Relaxed structures: Hf3TiS8

Sheets with different numbers of (0001) layers were taken from layered Hf3TiS8, stacked as in the bulk. Each sheet stands free in vacuum, and its atoms and in-plane lattice relaxed.

A sheet of Hf3TiS8 (P-3m1), 1 layer, relaxed in PBE+D3(BJ) (VASP):
12
Lattice="7.1225 0 0 -3.5612 6.1683 0 0 0 15.9539" pbc="T T F"
S 0 1.992 6.544
S 3.561 2.056 6.503
S -1.836 5.172 6.544
S 1.836 5.172 6.544
Ti 0 0 7.977
Hf 3.561 0 7.977
Hf -1.781 3.084 7.977
Hf 1.781 3.084 7.977
S 1.726 0.996 9.41
S 5.397 0.996 9.41
S 3.561 4.176 9.41
S 0 4.112 9.451

A sheet of Hf3TiS8 (P-3m1), 2 layers, relaxed in PBE+D3(BJ) (VASP):
24
Lattice="7.1112 0 0 -3.5556 6.1585 0 0 0 21.6494" pbc="T T F"
S 0 1.984 6.53
S 3.556 2.053 6.487
S -1.837 5.166 6.53
S 1.837 5.166 6.53
Ti 0 0 8.003
Hf -1.773 3.082 7.953
Hf 1.773 3.082 7.953
Hf 0 6.153 7.953
S 1.727 0.997 9.398
S 5.384 0.997 9.398
S 0 4.106 9.435
S 3.556 4.165 9.398
S 3.556 2.053 12.214
S 0 1.994 12.251
S -1.829 5.162 12.251
S 1.829 5.162 12.251
Ti 0 0 13.647
Hf 3.556 0.005 13.696
Hf 1.782 3.077 13.696
Hf 5.329 3.077 13.696
S 1.718 0.992 15.119
S 5.393 0.992 15.119
S 3.556 4.174 15.119
S 0 4.106 15.163

A sheet of Hf3TiS8 (P-3m1), 3 layers, relaxed in PBE+D3(BJ) (VASP):
36
Lattice="7.1073 0 0 -3.5537 6.1551 0 0 0 27.3449" pbc="T T F"
S 0 1.983 6.53
S 3.554 2.052 6.487
S -1.836 5.164 6.53
S 1.836 5.164 6.53
Ti 0 0 8.004
Hf -1.772 3.08 7.954
Hf 1.772 3.08 7.954
Hf 0 6.15 7.954
S 1.726 0.996 9.399
S 5.381 0.996 9.399
S 0 4.103 9.436
S 3.554 4.162 9.399
S 0 1.988 12.24
S 3.554 2.052 12.199
S -1.832 5.161 12.24
S 1.832 5.161 12.24
Ti 0 0 13.672
Hf 3.554 0 13.672
Hf -1.777 3.078 13.672
Hf 1.777 3.078 13.672
S 1.721 0.994 15.104
S 5.386 0.994 15.104
S 0 4.103 15.145
S 3.554 4.167 15.104
S 0 1.993 17.946
S 3.554 2.052 17.909
S -1.828 5.159 17.946
S 1.828 5.159 17.946
Ti 0 0 19.341
Hf 3.554 0.005 19.391
Hf 1.781 3.075 19.391
Hf 5.326 3.075 19.391
S 1.717 0.991 20.815
S 5.39 0.991 20.815
S 3.554 4.172 20.815
S 0 4.103 20.858
